Relaxed structures: Cr2TiTa2C5

In Cr2TiTa2C5, one Ti atom in 4 was replaced by V, Mn or Nb. All runs used one cell of 40 atoms, in which the atoms and the lattice relaxed.

Cr2TiTa2C5 (R3m), spin-polarized, not the ground state, relaxed in r2SCAN:
{"group": "R3m", "cell": {"a": 3.102, "c": 36.559}, "sites": [["C", "3a", 0, 0, 0.0984], ["C", "3a", 0, 0, 0.3008], ["C", "3a", 0, 0, 0.5008], ["C", "3a", 0, 0, 0.7022], ["C", "3a", 0, 0, 0.8979], ["Cr", "3a", 0, 0, 0.1994], ["Cr", "3a", 0, 0, 0.3995], ["Ta", "3a", 0, 0, 0.5987], ["Ta", "3a", 0, 0, 0.7995], ["Ti", "3a", 0, 0, 0.0027]]}

V substituting for Ti in Cr2TiTa2C5 (R3m), 1 in 4, spin-polarized, not the ground state, relaxed in r2SCAN:
{"group": "R3m", "cell": {"a": 6.197, "c": 36.461}, "sites": [["C", "3a", 0, 0, 0.1024], ["C", "3a", 0, 0, 0.2986], ["C", "3a", 0, 0, 0.4996], ["C", "3a", 0, 0, 0.6993], ["C", "3a", 0, 0, 0.9021], ["C", "9b", 0.0001, 0.5001, 0.4996], ["C", "9b", 0.0004, 0.5002, 0.1023], ["C", "9b", 0.002, 0.501, 0.6991], ["C", "9b", 0.167, 0.3341, 0.2358], ["C", "9b", 0.17, 0.3401, 0.6323], ["Cr", "3a", 0, 0, 0.6009], ["Cr", "3a", 0, 0, 0.8011], ["Cr", "9b", 0.0002, 0.5001, 0.8009], ["Cr", "9b", 0.0029, 0.5014, 0.6013], ["Ta", "3a", 0, 0, 0.2014], ["Ta", "3a", 0, 0, 0.4013], ["Ta", "9b", 0.1667, 0.3334, 0.5343], ["Ta", "9b", 0.1669, 0.3339, 0.7346], ["Ti", "9b", 0.0017, 0.5009, 0.9978], ["V", "3a", 0, 0, 0.9965]]}

V substituting for Ti in Cr2TiTa2C5 (R3m), 1 in 4, spin-polarized, not the ground state, relaxed in PBEsol (doubtful: the cells may differ in a second way, such as a distortion that only some of them made, so their differences needn't come from the stated change):
{"group": "R3m", "cell": {"a": 6.104, "c": 35.964}, "sites": [["C", "3a", 0, 0, 0.1039], ["C", "3a", 0, 0, 0.2961], ["C", "3a", 0, 0, 0.4986], ["C", "3a", 0, 0, 0.6993], ["C", "3a", 0, 0, 0.9018], ["C", "9b", 0.0007, 0.5003, 0.1043], ["C", "9b", 0.0019, 0.5009, 0.6988], ["C", "9b", 0.1679, 0.3357, 0.2375], ["C", "9b", 0.1683, 0.3366, 0.8326], ["C", "9b", 0.1688, 0.3376, 0.6319], ["Cr", "3a", 0, 0, 0.5983], ["Cr", "3a", 0, 0, 0.8002], ["Cr", "9b", 0.0065, 0.5033, 0.8008], ["Cr", "9b", 0.0374, 0.5187, 0.6021], ["Ta", "3a", 0, 0, 0.2039], ["Ta", "3a", 0, 0, 0.4016], ["Ta", "9b", 0.1667, 0.3335, 0.7354], ["Ta", "9b", 0.1671, 0.3342, 0.5337], ["Ti", "9b", 0.0005, 0.5002, 0.9969], ["V", "3a", 0, 0, 0.9986]]}

Mn substituting for Ti in Cr2TiTa2C5 (R3m), 1 in 4, spin-polarized, not the ground state, relaxed in r2SCAN:
{"group": "R3m", "cell": {"a": 6.191, "c": 36.555}, "sites": [["C", "3a", 0, 0, 0.1021], ["C", "3a", 0, 0, 0.2975], ["C", "3a", 0, 0, 0.4991], ["C", "3a", 0, 0, 0.6988], ["C", "3a", 0, 0, 0.9017], ["C", "9b", 0.0011, 0.5006, 0.1019], ["C", "9b", 0.0019, 0.501, 0.6989], ["C", "9b", 0.1668, 0.3336, 0.8324], ["C", "9b", 0.1677, 0.3353, 0.2352], ["C", "9b", 0.1712, 0.3425, 0.6321], ["Cr", "3a", 0, 0, 0.599], ["Cr", "3a", 0, 0, 0.8005], ["Cr", "9b", 0.0059, 0.5029, 0.6008], ["Cr", "9b", 0.1669, 0.3338, 0.1337], ["Mn", "3a", 0, 0, 0.9995], ["Ta", "3a", 0, 0, 0.2006], ["Ta", "3a", 0, 0, 0.401], ["Ta", "9b", 0.0001, 0.5001, 0.4011], ["Ta", "9b", 0.1667, 0.3334, 0.5335], ["Ti", "9b", 0.167, 0.3339, 0.3304]]}

Mn substituting for Ti in Cr2TiTa2C5 (R3m), 1 in 4, spin-polarized, not the ground state, relaxed in PBEsol (doubtful: the cells may differ in a second way, such as a distortion that only some of them made, so their differences needn't come from the stated change):
{"group": "R3m", "cell": {"a": 6.103, "c": 35.917}, "sites": [["C", "3a", 0, 0, 0.1031], ["C", "3a", 0, 0, 0.2956], ["C", "3a", 0, 0, 0.4977], ["C", "3a", 0, 0, 0.6984], ["C", "3a", 0, 0, 0.9013], ["C", "9b", 0.0004, 0.5002, 0.1036], ["C", "9b", 0.0023, 0.5012, 0.6982], ["C", "9b", 0.1685, 0.337, 0.237], ["C", "9b", 0.1687, 0.3374, 0.8319], ["C", "9b", 0.1705, 0.3411, 0.6319], ["Cr", "3a", 0, 0, 0.5967], ["Cr", "3a", 0, 0, 0.7988], ["Cr", "9b", 0.0089, 0.5045, 0.8003], ["Cr", "9b", 0.0388, 0.5194, 0.6019], ["Mn", "3a", 0, 0, 0.9977], ["Ta", "3a", 0, 0, 0.2039], ["Ta", "3a", 0, 0, 0.4018], ["Ta", "9b", 0.1667, 0.3334, 0.7343], ["Ta", "9b", 0.1673, 0.3346, 0.5328], ["Ti", "9b", 0.001, 0.5005, 0.9964]]}

Nb substituting for Ti in Cr2TiTa2C5 (R3m), 1 in 4, spin-polarized, not the ground state, relaxed in r2SCAN:
{"group": "R3m", "cell": {"a": 6.219, "c": 36.618}, "sites": [["C", "3a", 0, 0, 0.0986], ["C", "3a", 0, 0, 0.3006], ["C", "3a", 0, 0, 0.5008], ["C", "3a", 0, 0, 0.7019], ["C", "3a", 0, 0, 0.8978], ["C", "9b", 0.0003, 0.5001, 0.8977], ["C", "9b", 0.0026, 0.5013, 0.3005], ["C", "9b", 0.1667, 0.3335, 0.8342], ["C", "9b", 0.1669, 0.3337, 0.432], ["C", "9b", 0.1685, 0.337, 0.0359], ["Cr", "3a", 0, 0, 0.1992], ["Cr", "3a", 0, 0, 0.3993], ["Cr", "9b", 0.0001, 0.5, 0.1993], ["Cr", "9b", 0.0022, 0.5011, 0.4], ["Nb", "3a", 0, 0, 0.0033], ["Ta", "3a", 0, 0, 0.5985], ["Ta", "3a", 0, 0, 0.7997], ["Ta", "9b", 0.1667, 0.3335, 0.1329], ["Ta", "9b", 0.1671, 0.3342, 0.9316], ["Ti", "9b", 0.1672, 0.3343, 0.336]]}

Nb substituting for Ti in Cr2TiTa2C5 (R3m), 1 in 4, spin-polarized, not the ground state, relaxed in PBEsol (doubtful: the cells may differ in a second way, such as a distortion that only some of them made, so their differences needn't come from the stated change):
{"group": "R3m", "cell": {"a": 6.127, "c": 36.104}, "sites": [["C", "3a", 0, 0, 0.0958], ["C", "3a", 0, 0, 0.3008], ["C", "3a", 0, 0, 0.5013], ["C", "3a", 0, 0, 0.7009], ["C", "3a", 0, 0, 0.8959], ["C", "9b", 0.0009, 0.5004, 0.8959], ["C", "9b", 0.0009, 0.5004, 0.3009], ["C", "9b", 0.1678, 0.3356, 0.4313], ["C", "9b", 0.1684, 0.3369, 0.8348], ["C", "9b", 0.1701, 0.3402, 0.0377], ["Cr", "3a", 0, 0, 0.1998], ["Cr", "3a", 0, 0, 0.3973], ["Cr", "9b", 0.001, 0.5005, 0.2002], ["Cr", "9b", 0.0357, 0.5178, 0.4011], ["Nb", "3a", 0, 0, 0.0062], ["Ta", "3a", 0, 0, 0.5975], ["Ta", "3a", 0, 0, 0.8015], ["Ta", "9b", 0.0002, 0.5001, 0.5979], ["Ta", "9b", 0.1668, 0.3336, 0.1322], ["Ti", "9b", 0.1675, 0.335, 0.3357]]}
